La3LuSc2O9 (P3m1)

The starting structure is that of La2O3 (P-3m1), with 1/3 of the La replaced by Sc and 1/6 of the La replaced by Lu in one ordered arrangement.

VASP relaxed the cell in HSE06, with PBE PAW potentials (O, Sc_sv, La, Lu), a 520 eV cutoff, Gaussian smearing of 0.02 eV, 25% exact exchange screened at 0.2 1/Å, and energies, forces and stresses corrected to twice the k-points along each axis by r2SCAN's change. A copy was also relaxed with r2SCAN (VASP) and the machine-learned potential SevenNet-0.

Computing times, on virtual CPUs of a shared Intel Xeon server
Method | k-points | One run
HSE06 (VASP) | 4×4×1 | 8 min on 16 CPUs
r2SCAN (VASP) | 8×8×2 | 2.7 min on 8 CPUs
MS0 (VASP) | 8×8×2 | 9.3 min on 2 CPUs
SCAN (VASP) | 8×8×2 | 46 min on 2 CPUs
B3PW91 (VASP) | 4×4×1 | 3.9 min on 16 CPUs
HSE06+BSE (VASP) | 7×7×2 | 27 min on 16 CPUs
SevenNet-0 | n/a | under 1 s on 1 CPU
One run is the wall time to compute the 15-atom cell from scratch, at fixed geometry with those k-points, plus any analysis of its bands, orbitals and charges, which differs between methods. Semilocal runs correct the energies, forces and stresses of HSE06 (VASP) for a coarse k-mesh, and a single run's time leaves them out. The time of a method with +BSE in its name includes its semilocal bands and screening, but not the run whose gap it borrows.

A machine-learned potential finds that this structure, once disturbed, distorts and gains at least 14 meV per atom. The HSE06 k-mesh is coarse, which can put its gap about 0.05 eV off.

The crystal is trigonal (P3m1). Its primitive cell in POSCAR format:
La3LuSc2O9
1.0
1.857 -3.2164 0
1.857 3.2164 0
0 0 17.5911
O Sc La Lu
9 2 3 1
Direct
0.6667 0.3333 0.1211
0.3333 0.6667 0.2199
0 0 0.0085
0.6667 0.3333 0.4527
0.3333 0.6667 0.5427
0 0 0.3507
0.6667 0.3333 0.7743
0.3333 0.6667 0.877
0 0 0.6419
0.6667 0.3333 0.5696
0.3333 0.6667 0.4287
0.6667 0.3333 0.2649
0.6667 0.3333 0.922
0.3333 0.6667 0.7339
0.3333 0.6667 0.0922

Property | HSE06 | r2SCAN | SevenNet-0
Band gap (eV) | 4.46 | 3.20 | n/a
Formation energy (eV/atom) | −3.507 | −3.663 | −3.401
Volume per atom (Å³) | 14.01 | 14.04 | 14.14
Harmonic-mean electron mass (m_e) | 1.611 | 1.813 | n/a

In HSE06 the gap is direct. Excitons were added by the Bethe-Salpeter equation (HSE06+BSE, in VASP), on PBEsol bands moved rigidly to the gap of HSE06. The equation's k-mesh and limited bands can put its refractive index 5% off, or 10% near the absorption edge. HSE06's gap is often 1 to 3 eV too narrow in a wide-gap crystal, and about 1 eV in a thin film, which puts the excitons too low by as much, and an index up to 15% too high. In HSE06+BSE, the mean refractive index at 589 nm is 2.19.

At 0 K, SevenNet-0 finds it unstable against strain.